Relaxed structures: GeSiCSn

In GeSiCSn, every Ge atom was replaced by Zr, Ta or Pb. Each began in the structure of GeSiCSn, and the atoms and the lattice relaxed within its symmetry.

GeSiCSn (Pmm2), unstable to distortion according to a learned potential, relaxed in r2SCAN (VASP):
{"group": "Pmm2", "cell": {"a": 3.179, "b": 4.024, "c": 5.647}, "sites": [["C", "1d", 0.5, 0.5, 0.4765], ["Ge", "1a", 0, 0, 0.0621], ["Si", "1b", 0, 0.5, 0.2985], ["Sn", "1c", 0.5, 0, 0.6629]]}

ZrSiCSn (Pmm2), unstable to distortion according to a learned potential, relaxed in r2SCAN (VASP):
{"group": "Pmm2", "cell": {"a": 3.058, "b": 3.265, "c": 7.448}, "sites": [["C", "1d", 0.5, 0.5, 0.4731], ["Si", "1b", 0, 0.5, 0.3337], ["Sn", "1c", 0.5, 0, 0.6709], ["Zr", "1a", 0, 0, 0.0222]]}

TaSiCSn (Pmm2), relaxed in r2SCAN (VASP):
{"group": "Pmm2", "cell": {"a": 2.984, "b": 3.102, "c": 7.293}, "sites": [["C", "1d", 0.5, 0.5, 0.4719], ["Si", "1b", 0, 0.5, 0.3255], ["Sn", "1c", 0.5, 0, 0.68], ["Ta", "1a", 0, 0, 0.0226]]}

ZrSiCSn (Pmm2), held on the lattice of GeSiCSn, relaxed in r2SCAN (VASP):
{"group": "Pmm2", "cell": {"a": 3.179, "b": 4.023, "c": 5.646}, "sites": [["C", "1d", 0.5, 0.5, 0.4842], ["Si", "1b", 0, 0.5, 0.3253], ["Sn", "1c", 0.5, 0, 0.6412], ["Zr", "1a", 0, 0, 0.0494]]}

ZrSiCSn (Pmm2), held on the lattice of GeSiCSn, relaxed in PBE (VASP):
{"group": "Pmm2", "cell": {"a": 3.195, "b": 4.066, "c": 5.722}, "sites": [["C", "1d", 0.5, 0.5, 0.4851], ["Si", "1b", 0, 0.5, 0.3247], ["Sn", "1c", 0.5, 0, 0.6408], ["Zr", "1a", 0, 0, 0.0494]]}
